Relaxed structures: Ti2CSi

One point defect at a time was put into Ti2CSi: C-on-Si antisite; C interstitial. The perfect cell has 32 atoms. Its lattice was held, and the atoms relaxed.

Ti2CSi (P63/mmc), relaxed in r2SCAN+D3(BJ)-ATM:
{"group": "P6_3/mmc", "cell": {"a": 3.036, "c": 12.751}, "sites": [["C", "2a", 0, 0, 0], ["Si", "2d", "1/3", "2/3", 0.75], ["Ti", "4f", "1/3", "2/3", 0.092]]}

A neutral C-on-Si antisite in Ti2CSi (P63/mmc), 32-atom cell, relaxed in r2SCAN:
{"group": "Amm2", "cell": {"a": 12.789, "b": 6.095, "c": 10.556}, "sites": [["C", "2b", 0.5, 0, 0.2845], ["C", "4c", 0.2511, 0, 0.4994], ["C", "4c", 0.2536, 0, 0.997], ["C", "8f", 0.2521, 0.249, 0.7464], ["Si", "2a", 0, 0, 0.3276], ["Si", "2a", 0, 0, 0.8322], ["Si", "2b", 0.5, 0, 0.6546], ["Si", "4d", 0, 0.2444, 0.0816], ["Si", "4e", 0.5, 0.2474, 0.4033], ["Ti", "4c", 0.1584, 0, 0.6639], ["Ti", "4c", 0.1606, 0, 0.1637], ["Ti", "4c", 0.3412, 0, 0.3313], ["Ti", "4c", 0.3427, 0, 0.8295], ["Ti", "8f", 0.1593, 0.2493, 0.9144], ["Ti", "8f", 0.3435, 0.2478, 0.5795]]}

A neutral C-on-Si antisite in Ti2CSi (P63/mmc), 32-atom cell, relaxed in PBEsol:
{"group": "Amm2", "cell": {"a": 12.753, "b": 6.038, "c": 10.458}, "sites": [["C", "2b", 0.5, 0, 0.7244], ["C", "4c", 0.252, 0, 0.5002], ["C", "4c", 0.2535, 0, 0.0025], ["C", "8f", 0.2519, 0.2492, 0.2534], ["Si", "2a", 0, 0, 0.1673], ["Si", "2a", 0, 0, 0.6707], ["Si", "2b", 0.5, 0, 0.3429], ["Si", "4d", 0, 0.2469, 0.9187], ["Si", "4e", 0.5, 0.2473, 0.5988], ["Ti", "4c", 0.1589, 0, 0.336], ["Ti", "4c", 0.1602, 0, 0.836], ["Ti", "4c", 0.3414, 0, 0.669], ["Ti", "4c", 0.3422, 0, 0.1702], ["Ti", "8f", 0.1599, 0.2497, 0.0851], ["Ti", "8f", 0.3447, 0.2493, 0.4196]]}

A neutral C-on-Si antisite in Ti2CSi (P63/mmc), 32-atom cell, relaxed in r2SCAN+D3(BJ)-ATM:
{"group": "Amm2", "cell": {"a": 12.751, "b": 6.073, "c": 10.518}, "sites": [["C", "2b", 0.5, 0, 0.7184], ["C", "4c", 0.2515, 0, 0.5004], ["C", "4c", 0.2537, 0, 0.0028], ["C", "8f", 0.2521, 0.249, 0.2536], ["Si", "2a", 0, 0, 0.1676], ["Si", "2a", 0, 0, 0.6719], ["Si", "2b", 0.5, 0, 0.3443], ["Si", "4d", 0, 0.2449, 0.9185], ["Si", "4e", 0.5, 0.2474, 0.5977], ["Ti", "4c", 0.1583, 0, 0.3361], ["Ti", "4c", 0.1602, 0, 0.8362], ["Ti", "4c", 0.3413, 0, 0.6688], ["Ti", "4c", 0.3428, 0, 0.1703], ["Ti", "8f", 0.1592, 0.2495, 0.0854], ["Ti", "8f", 0.3442, 0.2483, 0.4203]]}

A neutral C interstitial in Ti2CSi (P63/mmc), 32-atom cell, relaxed in r2SCAN:
{"group": "P-6m2", "cell": {"a": 6.095, "c": 12.789}, "sites": [["C", "1d", "1/3", "2/3", 0.5], ["C", "2i", "2/3", "1/3", 0.2477], ["C", "6n", 0.1658, 0.3316, 0.2488], ["Si", "1b", 0, 0, 0.5], ["Si", "1c", "1/3", "2/3", 0], ["Si", "3j", 0.3312, 0.1656, 0], ["Si", "3k", 0.5093, 0.0186, 0.5], ["Ti", "2g", 0, 0, 0.1578], ["Ti", "2h", "1/3", "2/3", 0.3408], ["Ti", "6n", 0.3344, 0.1672, 0.3396], ["Ti", "6n", 0.5002, 0.0004, 0.1571]]}

A neutral C interstitial in Ti2CSi (P63/mmc), 32-atom cell, relaxed in PBEsol:
{"group": "P-6m2", "cell": {"a": 6.038, "c": 12.753}, "sites": [["C", "1d", "1/3", "2/3", 0.5], ["C", "2i", "2/3", "1/3", 0.2476], ["C", "6n", 0.1659, 0.3318, 0.2487], ["Si", "1b", 0, 0, 0.5], ["Si", "1c", "1/3", "2/3", 0], ["Si", "3j", 0.3314, 0.1657, 0], ["Si", "3k", 0.5108, 0.0216, 0.5], ["Ti", "2g", 0, 0, 0.1577], ["Ti", "2h", "1/3", "2/3", 0.3411], ["Ti", "6n", 0.3341, 0.167, 0.3393], ["Ti", "6n", 0.5001, 0.0003, 0.1573]]}

A neutral C interstitial in Ti2CSi (P63/mmc), 32-atom cell, relaxed in r2SCAN+D3(BJ)-ATM:
{"group": "P-6m2", "cell": {"a": 6.073, "c": 12.751}, "sites": [["C", "1d", "1/3", "2/3", 0.5], ["C", "2i", "2/3", "1/3", 0.2476], ["C", "6n", 0.1658, 0.3315, 0.2488], ["Si", "1b", 0, 0, 0.5], ["Si", "1c", "1/3", "2/3", 0], ["Si", "3j", 0.3314, 0.1657, 0], ["Si", "3k", 0.5096, 0.0193, 0.5], ["Ti", "2g", 0, 0, 0.1575], ["Ti", "2h", "1/3", "2/3", 0.3409], ["Ti", "6n", 0.3344, 0.1672, 0.3398], ["Ti", "6n", 0.5002, 0.0004, 0.1569]]}
